Relaxed structures: HfTaAlC

In HfTaAlC, one Al atom in 8 was replaced by Zn or In. All runs used one cell of 32 atoms, in which the atoms and the lattice relaxed.

Zn substituting for Al in HfTaAlC (P-3m1), 1 in 8, relaxed in PBE (VASP):
{"group": "P3m1", "cell": {"a": 6.375, "c": 14.137}, "sites": [["Al", "1c", "2/3", "1/3", 0.2569], ["Al", "3d", 0.002, 0.501, 0.7425], ["Al", "3d", 0.1664, 0.3329, 0.2569], ["C", "1b", "1/3", "2/3", 0.5011], ["C", "1b", "1/3", "2/3", 0.9994], ["C", "3d", 0.3334, 0.1667, 0.9996], ["C", "3d", 0.3338, 0.1669, 0.5003], ["Hf", "1a", 0, 0, 0.0902], ["Hf", "1c", "2/3", "1/3", 0.91], ["Hf", "3d", 0.0001, 0.5001, 0.0903], ["Hf", "3d", 0.1664, 0.3327, 0.9096], ["Ta", "1a", 0, 0, 0.4147], ["Ta", "1c", "2/3", "1/3", 0.586], ["Ta", "3d", 0.0001, 0.5001, 0.4146], ["Ta", "3d", 0.1662, 0.3323, 0.5852], ["Zn", "1a", 0, 0, 0.7446]]}

In substituting for Al in HfTaAlC (P-3m1), 1 in 8, relaxed in PBE (VASP):
{"group": "P3m1", "cell": {"a": 6.383, "c": 14.227}, "sites": [["Al", "1c", "2/3", "1/3", 0.2571], ["Al", "3d", 0.0036, 0.5018, 0.7422], ["Al", "3d", 0.166, 0.332, 0.257], ["C", "1b", "1/3", "2/3", 0.0026], ["C", "1b", "1/3", "2/3", 0.4976], ["C", "3d", 0.3338, 0.1669, 0.0011], ["C", "3d", 0.3339, 0.1669, 0.4986], ["Hf", "1a", 0, 0, 0.0911], ["Hf", "1c", "2/3", "1/3", 0.911], ["Hf", "3d", 0.168, 0.336, 0.9129], ["Hf", "3d", 0.5004, 0.0008, 0.0917], ["In", "1a", 0, 0, 0.745], ["Ta", "1a", 0, 0, 0.4134], ["Ta", "1c", "2/3", "1/3", 0.5847], ["Ta", "3d", 0.1679, 0.3357, 0.5826], ["Ta", "3d", 0.5003, 0.0007, 0.413]]}
